Relaxed structures: C

A uniaxial stress strained pure C along [0001]. Positive strain is tensile. The atoms and the rest of the lattice relaxed, so that the only stress is the imposed one.

C (R-3m), relaxed in LDA (VASP):
{"group": "R-3m", "cell": {"a": 2.449, "c": 20.48}, "sites": [["C", "6c", 0, 0, 0.0808], ["C", "6c", 0, 0, 0.2525]]}

C (R-3m), relaxed in vdW-DF3-opt1 (Quantum ESPRESSO):
{"group": "R-3m", "cell": {"a": 2.465, "c": 20.242}, "sites": [["C", "6c", 0, 0, 0.0812], ["C", "6c", 0, 0, 0.2521]]}

C (R-3m), -1% uniaxial strain along [0001], relaxed in r2SCAN+rVV10 (our DFT code):
{"group": "R-3m", "cell": {"a": 2.455, "c": 20.291}, "sites": [["C", "6c", 0, 0, 0.0815], ["C", "6c", 0, 0, 0.2518]]}

C (R-3m), -1% uniaxial strain along [0001], relaxed in rVV10 (our DFT code):
{"group": "R-3m", "cell": {"a": 2.47, "c": 20.423}, "sites": [["C", "6c", 0, 0, 0.0818], ["C", "6c", 0, 0, 0.2515]]}

C (R-3m), -1% uniaxial strain along [0001], relaxed in LDA (VASP):
{"group": "R-3m", "cell": {"a": 2.449, "c": 20.267}, "sites": [["C", "6c", 0, 0, 0.0809], ["C", "6c", 0, 0, 0.2524]]}

C (R-3m), -1% uniaxial strain along [0001], relaxed in vdW-DF3-opt1 (Quantum ESPRESSO):
{"group": "R-3m", "cell": {"a": 2.465, "c": 20.041}, "sites": [["C", "6c", 0, 0, 0.0812], ["C", "6c", 0, 0, 0.2521]]}

C (R-3m), -0.5% uniaxial strain along [0001], relaxed in r2SCAN+rVV10 (our DFT code):
{"group": "R-3m", "cell": {"a": 2.455, "c": 20.393}, "sites": [["C", "6c", 0, 0, 0.0815], ["C", "6c", 0, 0, 0.2518]]}

C (R-3m), -0.5% uniaxial strain along [0001], relaxed in rVV10 (our DFT code):
{"group": "R-3m", "cell": {"a": 2.47, "c": 20.526}, "sites": [["C", "6c", 0, 0, 0.0818], ["C", "6c", 0, 0, 0.2515]]}

C (R-3m), -0.5% uniaxial strain along [0001], relaxed in LDA (VASP):
{"group": "R-3m", "cell": {"a": 2.449, "c": 20.369}, "sites": [["C", "6c", 0, 0, 0.0808], ["C", "6c", 0, 0, 0.2525]]}

C (R-3m), -0.5% uniaxial strain along [0001], relaxed in vdW-DF3-opt1 (Quantum ESPRESSO):
{"group": "R-3m", "cell": {"a": 2.465, "c": 20.142}, "sites": [["C", "6c", 0, 0, 0.0812], ["C", "6c", 0, 0, 0.2521]]}

C (R-3m), +0.5% uniaxial strain along [0001], relaxed in r2SCAN+rVV10 (our DFT code):
{"group": "R-3m", "cell": {"a": 2.455, "c": 20.598}, "sites": [["C", "6c", 0, 0, 0.0815], ["C", "6c", 0, 0, 0.2518]]}

C (R-3m), +0.5% uniaxial strain along [0001], relaxed in rVV10 (our DFT code):
{"group": "R-3m", "cell": {"a": 2.47, "c": 20.732}, "sites": [["C", "6c", 0, 0, 0.0818], ["C", "6c", 0, 0, 0.2515]]}

C (R-3m), +0.5% uniaxial strain along [0001], relaxed in LDA (VASP):
{"group": "R-3m", "cell": {"a": 2.449, "c": 20.574}, "sites": [["C", "6c", 0, 0, 0.0808], ["C", "6c", 0, 0, 0.2525]]}

C (R-3m), +0.5% uniaxial strain along [0001], relaxed in vdW-DF3-opt1 (Quantum ESPRESSO):
{"group": "R-3m", "cell": {"a": 2.465, "c": 20.344}, "sites": [["C", "6c", 0, 0, 0.0812], ["C", "6c", 0, 0, 0.2521]]}

C (R-3m), +1% uniaxial strain along [0001], relaxed in r2SCAN+rVV10 (our DFT code):
{"group": "R-3m", "cell": {"a": 2.455, "c": 20.701}, "sites": [["C", "6c", 0, 0, 0.0815], ["C", "6c", 0, 0, 0.2519]]}

C (R-3m), +1% uniaxial strain along [0001], relaxed in rVV10 (our DFT code):
{"group": "R-3m", "cell": {"a": 2.47, "c": 20.835}, "sites": [["C", "6c", 0, 0, 0.0818], ["C", "6c", 0, 0, 0.2515]]}

C (R-3m), +1% uniaxial strain along [0001], relaxed in LDA (VASP):
{"group": "R-3m", "cell": {"a": 2.449, "c": 20.677}, "sites": [["C", "6c", 0, 0, 0.0807], ["C", "6c", 0, 0, 0.2526]]}

C (R-3m), +1% uniaxial strain along [0001], relaxed in vdW-DF3-opt1 (Quantum ESPRESSO):
{"group": "R-3m", "cell": {"a": 2.465, "c": 20.445}, "sites": [["C", "6c", 0, 0, 0.0812], ["C", "6c", 0, 0, 0.2521]]}

C (R-3m), +1% uniaxial strain along [0001], other dimensions held, relaxed in r2SCAN+rVV10 (our DFT code):
{"group": "R-3m", "cell": {"a": 2.455, "c": 20.701}, "sites": [["C", "6c", 0, 0, 0.0815], ["C", "6c", 0, 0, 0.2519]]}

C (R-3m), +1% uniaxial strain along [0001], other dimensions held, relaxed in rVV10 (our DFT code):
{"group": "R-3m", "cell": {"a": 2.47, "c": 20.835}, "sites": [["C", "6c", 0, 0, 0.0818], ["C", "6c", 0, 0, 0.2515]]}

C (R-3m), +1% uniaxial strain along [0001], other dimensions held, relaxed in LDA (VASP):
{"group": "R-3m", "cell": {"a": 2.449, "c": 20.677}, "sites": [["C", "6c", 0, 0, 0.0808], ["C", "6c", 0, 0, 0.2525]]}

C (R-3m), +1% uniaxial strain along [0001], other dimensions held, relaxed in vdW-DF3-opt1 (Quantum ESPRESSO):
{"group": "R-3m", "cell": {"a": 2.465, "c": 20.445}, "sites": [["C", "6c", 0, 0, 0.0812], ["C", "6c", 0, 0, 0.2521]]}
